Relaxed structures: Nb2MoRu

One point defect at a time was put into Nb2MoRu: Ru-on-Mo antisite; Ru vacancy; Mo-on-Ru antisite. The perfect cell has 32 atoms. Its lattice was held, and the atoms relaxed.

A neutral Ru-on-Mo antisite in Nb2MoRu (P4/mmm), 32-atom cell, relaxed in r2SCAN:
{"group": "I4/mmm", "cell": {"a": 9.024, "c": 12.724}, "sites": [["Mo", "2b", 0, 0, 0.5], ["Mo", "4c", 0, 0.5, 0], ["Mo", "4d", 0, 0.5, 0.25], ["Mo", "4e", 0, 0, 0.2486], ["Nb", "16n", 0, 0.2501, 0.3749], ["Nb", "16n", 0, 0.2507, 0.1255], ["Ru", "2a", 0, 0, 0], ["Ru", "8f", 0.25, 0.25, 0.25], ["Ru", "8h", 0.2481, 0.2481, 0]]}

A neutral Ru-on-Mo antisite in Nb2MoRu (P4/mmm), 32-atom cell, relaxed in PBEsol:
{"group": "I4/mmm", "cell": {"a": 8.957, "c": 12.636}, "sites": [["Mo", "2b", 0, 0, 0.5], ["Mo", "4c", 0, 0.5, 0], ["Mo", "4d", 0, 0.5, 0.25], ["Mo", "4e", 0, 0, 0.2486], ["Nb", "16n", 0, 0.2502, 0.3749], ["Nb", "16n", 0, 0.2507, 0.1255], ["Ru", "2a", 0, 0, 0], ["Ru", "8f", 0.25, 0.25, 0.25], ["Ru", "8h", 0.2482, 0.2482, 0]]}

A neutral Ru vacancy in Nb2MoRu (P4/mmm), 32-atom cell, relaxed in r2SCAN:
{"group": "I4/mmm", "cell": {"a": 9.024, "c": 12.724}, "sites": [["Mo", "8f", 0.25, 0.25, 0.25], ["Mo", "8h", 0.2498, 0.2498, 0.5], ["Nb", "16n", 0, 0.2449, 0.1232], ["Nb", "16n", 0, 0.2512, 0.3746], ["Ru", "2b", 0, 0, 0.5], ["Ru", "4c", 0, 0.5, 0], ["Ru", "4d", 0, 0.5, 0.25], ["Ru", "4e", 0, 0, 0.2506]]}

A neutral Ru vacancy in Nb2MoRu (P4/mmm), 32-atom cell, relaxed in PBEsol:
{"group": "I4/mmm", "cell": {"a": 8.957, "c": 12.636}, "sites": [["Mo", "8f", 0.25, 0.25, 0.25], ["Mo", "8h", 0.2497, 0.2497, 0.5], ["Nb", "16n", 0, 0.245, 0.1233], ["Nb", "16n", 0, 0.2511, 0.3748], ["Ru", "2b", 0, 0, 0.5], ["Ru", "4c", 0, 0.5, 0], ["Ru", "4d", 0, 0.5, 0.25], ["Ru", "4e", 0, 0, 0.2509]]}

A neutral Mo-on-Ru antisite in Nb2MoRu (P4/mmm), 32-atom cell, relaxed in r2SCAN:
{"group": "I4/mmm", "cell": {"a": 9.024, "c": 12.724}, "sites": [["Mo", "2a", 0, 0, 0], ["Mo", "8f", 0.25, 0.25, 0.25], ["Mo", "8h", 0.2485, 0.2485, 0.5], ["Nb", "16n", 0, 0.2496, 0.1248], ["Nb", "16n", 0, 0.2498, 0.375], ["Ru", "2b", 0, 0, 0.5], ["Ru", "4c", 0, 0.5, 0], ["Ru", "4d", 0, 0.5, 0.25], ["Ru", "4e", 0, 0, 0.2516]]}

A neutral Mo-on-Ru antisite in Nb2MoRu (P4/mmm), 32-atom cell, relaxed in PBEsol:
{"group": "I4/mmm", "cell": {"a": 8.957, "c": 12.636}, "sites": [["Mo", "2a", 0, 0, 0], ["Mo", "8f", 0.25, 0.25, 0.25], ["Mo", "8h", 0.2486, 0.2486, 0.5], ["Nb", "16n", 0, 0.2496, 0.1248], ["Nb", "16n", 0, 0.2498, 0.375], ["Ru", "2b", 0, 0, 0.5], ["Ru", "4c", 0, 0.5, 0], ["Ru", "4d", 0, 0.5, 0.25], ["Ru", "4e", 0, 0, 0.2514]]}
